Relaxed structures: YCl3

In a sheet of YCl3, every Y atom was replaced by Ti, Ga or Bi. Each began in the structure of YCl3, and the atoms and the in-plane lattice relaxed within its symmetry.

A sheet of YCl3, relaxed in PBE (GPAW):
8
Lattice="6.949 -0.0132 0 -3.4631 6.0246 0 0 0 15.9969" pbc="T T F"
Cl 0.441 0.76 6.502
Cl 4.339 3.001 6.502
Cl 0.449 5.256 6.502
Y 5.214 0.993 7.998
Y -1.728 5.018 7.998
Cl 3.036 0.755 9.495
Cl -0.853 3.011 9.495
Cl 3.045 5.251 9.495

A sheet of YCl3, relaxed in LDA (VASP):
8
Lattice="6.7183 -0.0127 0 -3.3481 5.8246 0 0 0 15.9969" pbc="T T F"
Cl 0.463 0.798 6.529
Cl 4.122 2.901 6.529
Cl 0.471 5.019 6.529
Y 5.041 0.96 7.998
Y -1.67 4.852 7.998
Cl 2.9 0.793 9.468
Cl -0.752 2.911 9.468
Cl 2.908 5.014 9.468

A sheet of TiCl3, spin-polarized, relaxed in LDA (VASP):
8
Lattice="5.794 -0.011 0 -2.8875 5.0233 0 0 0 15.7161" pbc="T T F"
Cl 0.475 0.82 6.467
Cl 3.403 2.502 6.467
Cl 0.482 4.196 6.467
Ti 4.347 0.828 7.858
Ti -1.441 4.184 7.858
Cl 2.425 0.816 9.249
Cl -0.496 2.51 9.249
Cl 2.431 4.192 9.249

A sheet of GaCl3, relaxed in PBE (GPAW):
8
Lattice="6.1454 -0.0117 0 -3.0626 5.3279 0 0 0 15.6597" pbc="T T F"
Cl 0.427 0.737 6.452
Cl 3.762 2.654 6.452
Cl 0.435 4.583 6.452
Ga 4.611 0.878 7.83
Ga -1.528 4.438 7.83
Cl 2.648 0.733 9.207
Cl -0.679 2.662 9.207
Cl 2.655 4.579 9.207

A sheet of GaCl3, relaxed in LDA (VASP):
8
Lattice="5.9175 -0.0112 0 -2.949 5.1303 0 0 0 15.6597" pbc="T T F"
Cl 0.437 0.753 6.482
Cl 3.572 2.556 6.482
Cl 0.444 4.37 6.482
Ga 4.44 0.846 7.83
Ga -1.471 4.273 7.83
Cl 2.525 0.749 9.178
Cl -0.604 2.564 9.178
Cl 2.532 4.366 9.178

A sheet of BiCl3, relaxed in PBE (GPAW):
8
Lattice="7.1204 -0.0135 0 -3.5485 6.1732 0 0 0 16.1218" pbc="T T F"
Cl 0.474 0.818 6.494
Cl 4.401 3.075 6.494
Cl 0.483 5.347 6.494
Bi 5.342 1.018 8.061
Bi -1.77 5.142 8.061
Cl 3.089 0.813 9.628
Cl -0.829 3.085 9.628
Cl 3.098 5.342 9.628

A sheet of BiCl3, relaxed in LDA (VASP):
8
Lattice="6.8359 -0.013 0 -3.4067 5.9266 0 0 0 16.1218" pbc="T T F"
Cl 0.51 0.88 6.521
Cl 4.116 2.952 6.521
Cl 0.518 5.038 6.521
Bi 5.129 0.977 8.061
Bi -1.7 4.937 8.061
Cl 2.911 0.875 9.601
Cl -0.686 2.961 9.601
Cl 2.919 5.034 9.601

A sheet of BiCl3, held on the lattice of YCl3, relaxed in PBE (GPAW):
8
Lattice="6.9496 -0.0132 0 -3.4634 6.0251 0 0 0 15.9969" pbc="T T F"
Cl 0.498 0.86 6.414
Cl 4.224 3.001 6.414
Cl 0.507 5.157 6.414
Bi 5.214 0.993 7.998
Bi -1.728 5.019 7.998
Cl 2.98 0.855 9.583
Cl -0.738 3.011 9.583
Cl 2.988 5.152 9.583

A sheet of BiCl3, held on the lattice of YCl3, relaxed in LDA (VASP):
8
Lattice="6.717 -0.0127 0 -3.3475 5.8235 0 0 0 15.9969" pbc="T T F"
Cl 0.529 0.912 6.447
Cl 3.989 2.901 6.447
Cl 0.537 4.903 6.447
Bi 5.04 0.96 7.998
Bi -1.67 4.851 7.998
Cl 2.833 0.908 9.55
Cl -0.619 2.91 9.55
Cl 2.84 4.898 9.55
